Relaxed structures: HgAl2

In HgAl2, a fraction x of the Hg atoms was replaced by Cu. Every composition used one cell of 12 atoms with 4 of these sites, and the atoms and the lattice relaxed.

HgAl2 (Fm-3m), relaxed in OFR2 (VASP):
{"group": "Fm-3m", "cell": {"a": 6.228}, "sites": [["Al", "8c", 0.25, 0.25, 0.25], ["Hg", "4a", 0, 0, 0]]}

HgAl2 (Fm-3m), relaxed in r2SCAN+SOC (our DFT code):
{"group": "Fm-3m", "cell": {"a": 6.222}, "sites": [["Al", "8c", 0.25, 0.25, 0.25], ["Hg", "4a", 0, 0, 0]]}

HgAl2 (Fm-3m), relaxed in HSE06 (our DFT code):
{"group": "Fm-3m", "cell": {"a": 6.265}, "sites": [["Al", "8c", 0.25, 0.25, 0.25], ["Hg", "4a", 0, 0, 0]]}

HgAl2 (Fm-3m), relaxed in WC (SIESTA):
{"group": "Fm-3m", "cell": {"a": 6.236}, "sites": [["Al", "8c", 0.25, 0.25, 0.25], ["Hg", "4a", 0, 0, 0]]}

CuHg3Al8 (Pm-3m), relaxed in PBEsol (our DFT code):
{"group": "Pm-3m", "cell": {"a": 6.089}, "sites": [["Al", "8g", 0.2373, 0.2373, 0.2373], ["Cu", "1a", 0, 0, 0], ["Hg", "3c", 0, 0.5, 0.5]]}

CuHg3Al8 (Pm-3m), relaxed in HSE06 (our DFT code):
{"group": "Pm-3m", "cell": {"a": 6.105}, "sites": [["Al", "8g", 0.2384, 0.2384, 0.2384], ["Cu", "1a", 0, 0, 0], ["Hg", "3c", 0, 0.5, 0.5]]}

CuHgAl4 (P4/mmm), relaxed in r2SCAN (our DFT code):
{"group": "P4/mmm", "cell": {"a": 4.154, "c": 6.169}, "sites": [["Al", "4i", 0, 0.5, 0.2246], ["Cu", "1a", 0, 0, 0], ["Hg", "1d", 0.5, 0.5, 0.5]]}

CuHgAl4 (P4/mmm), relaxed in PBEsol (our DFT code):
{"group": "P4/mmm", "cell": {"a": 4.123, "c": 6.253}, "sites": [["Al", "4i", 0, 0.5, 0.2227], ["Cu", "1a", 0, 0, 0], ["Hg", "1d", 0.5, 0.5, 0.5]]}

CuHgAl4 (P4/mmm), relaxed in LDA (GPAW):
{"group": "P4/mmm", "cell": {"a": 4.102, "c": 6.17}, "sites": [["Al", "4i", 0, 0.5, 0.2231], ["Cu", "1a", 0, 0, 0], ["Hg", "1d", 0.5, 0.5, 0.5]]}

CuHgAl4 (P4/mmm), relaxed in OFR2 (VASP):
{"group": "P4/mmm", "cell": {"a": 4.143, "c": 6.156}, "sites": [["Al", "4i", 0, 0.5, 0.2246], ["Cu", "1a", 0, 0, 0], ["Hg", "1d", 0.5, 0.5, 0.5]]}

CuHgAl4 (P4/mmm), relaxed in r2SCAN+SOC (our DFT code):
{"group": "P4/mmm", "cell": {"a": 4.169, "c": 6.086}, "sites": [["Al", "4i", 0, 0.5, 0.2261], ["Cu", "1a", 0, 0, 0], ["Hg", "1d", 0.5, 0.5, 0.5]]}

CuHgAl4 (P4/mmm), relaxed in HSE06 (our DFT code):
{"group": "P4/mmm", "cell": {"a": 4.206, "c": 6.093}, "sites": [["Al", "4i", 0, 0.5, 0.2258], ["Cu", "1a", 0, 0, 0], ["Hg", "1d", 0.5, 0.5, 0.5]]}

CuHgAl4 (P4/mmm), relaxed in WC (SIESTA):
{"group": "P4/mmm", "cell": {"a": 4.166, "c": 6.171}, "sites": [["Al", "4i", 0, 0.5, 0.2251], ["Cu", "1a", 0, 0, 0], ["Hg", "1d", 0.5, 0.5, 0.5]]}

Cu3HgAl8 (Pm-3m), relaxed in PBEsol (our DFT code):
{"group": "Pm-3m", "cell": {"a": 5.848}, "sites": [["Al", "8g", 0.2383, 0.2383, 0.2383], ["Cu", "3d", 0, 0, 0.5], ["Hg", "1b", 0.5, 0.5, 0.5]]}

Cu3HgAl8 (Pm-3m), relaxed in HSE06 (our DFT code):
{"group": "Pm-3m", "cell": {"a": 5.878}, "sites": [["Al", "8g", 0.2383, 0.2383, 0.2383], ["Cu", "3d", 0, 0, 0.5], ["Hg", "1b", 0.5, 0.5, 0.5]]}

CuAl2 (Fm-3m), relaxed in r2SCAN+SOC (our DFT code):
{"group": "Fm-3m", "cell": {"a": 5.735}, "sites": [["Al", "8c", 0.25, 0.25, 0.25], ["Cu", "4a", 0, 0, 0]]}
